Relaxed structures: LaYO3

The amount of Ca in LaYO3 was varied, by putting it in place of one Y atom in cells of 30 and 20 atoms. In each cell the atoms and the lattice relaxed.

Ca substituting for Y in LaYO3 (P3m1), 16.7% Ca, spin-polarized, relaxed in PBEsol (VASP):
{"group": "P31m", "cell": {"a": 6.569, "c": 11.807}, "sites": [["Ca", "1a", 0, 0, 0.1311], ["La", "3c", 0, 0.3329, 0.3831], ["La", "3c", 0, 0.3337, 0.8845], ["O", "1a", 0, 0, 0.3243], ["O", "1a", 0, 0, 0.8167], ["O", "2b", "1/3", "2/3", 0.319], ["O", "2b", "1/3", "2/3", 0.815], ["O", "3c", 0, 0.3322, 0.6672], ["O", "3c", 0, 0.3426, 0.1695], ["O", "3c", 0, 0.6548, 0.9958], ["O", "3c", 0, 0.6633, 0.5028], ["Y", "1a", 0, 0, 0.6303], ["Y", "2b", "1/3", "2/3", 0.131], ["Y", "2b", "1/3", "2/3", 0.6294]]}

Ca substituting for Y in LaYO3 (P3m1), 25% Ca, spin-polarized, relaxed in PBEsol (VASP):
20
Lattice="1.8995 3.2885 -5.8906 -1.8981 -3.2893 -5.8906 -3.809 6.5843 0.0009" pbc="T T T"
O 0.01 0.074 -9.824
O -1.836 3.253 -9.835
O -1.904 1.067 -8.047
O -3.831 4.404 -8.001
La -0.008 -0.007 -7.255
La -1.906 3.293 -7.321
O -1.911 -1.089 -5.94
O -3.697 2.233 -5.901
O -0.121 2.262 -5.878
O -1.884 5.374 -5.901
Y -1.882 1.134 -4.36
Y -0.024 4.352 -4.36
Ca -1.917 7.685 -4.362
Y -3.787 4.379 -4.337
O -0.059 -0.045 -3.933
O -1.919 3.3 -3.828
O -1.877 1.115 -2.157
O -3.807 4.391 -2.1
La 0.001 0.011 -1.365
La -1.903 3.291 -1.317
